Crystal record: Li6S2HBr (C2)

Li6S2HBr was derived from Li6S2HI (C2; itself made from Ag3SI by substitution) by replacing I by Br.

Method
We optimised the atoms and lattice with plane-wave PBEsol in Quantum ESPRESSO, keeping the symmetry. We then ran the hybrid HSEsol (VASP) on the result. For comparison we relaxed it with the machine-learned potential PET-OMat-S+D3(BJ).

Computing times, on virtual CPUs of a shared server
Method | k-points | One run
PBEsol (Quantum ESPRESSO) | 6×6×3 | 3.3 min on 1 CPU
LAK (VASP) | 6×6×3 | not given
HSEsol (VASP) | 4×4×2 | not given
PET-OMat-S+D3(BJ) | n/a | under 1 s on 1 CPU
One run is the wall time to compute the 10-atom cell from scratch, at fixed geometry with those k-points, plus any analysis of its bands, orbitals and charges, which differs between methods.

A machine-learned potential finds that this structure, once disturbed, distorts and gains at least 56 meV per atom. The formation energy's elemental references include the Br2 molecule and the S8 molecule.

Structure
The crystal is monoclinic (C2). Its primitive cell in POSCAR format:
Li6S2HBr
1.0
-4.413 0.0551 -0.0491
-0.4905 4.386 -0.0491
-0.8281 0.75 -8.846
H Li S Br
1 6 2 1
Direct
0.4953 0.5047 0.5
0.0655 0.4664 0.2027
0.9494 0.0506 0
0.5336 0.9345 0.7973
0.1865 0.5363 0.6503
0.8027 0.1973 0.5
0.4637 0.8135 0.3497
0.0359 0.0376 0.7267
0.9624 0.9641 0.2733
0.5052 0.4948 0

Properties
Property | Method and value
Band gap (eV) | PBEsol gives 3.05, HSEsol gives 4.09
Formation energy (eV/atom) | PBEsol gives −1.096, PET-OMat-S+D3(BJ) gives −1.183
Volume per atom (Å³) | PBEsol gives 17.07, PET-OMat-S+D3(BJ) gives 16.34
Harmonic-mean electron mass (m_e) | PBEsol gives 0.502
Harmonic-mean hole mass (m_e) | PBEsol gives 1.32

In PBEsol the gap is indirect; the conduction edge is mainly Li p.

Stability
At 0 K, PET-OMat-S+D3(BJ) finds it unstable, with imaginary vibration at the zone centre (down to 68i cm⁻¹).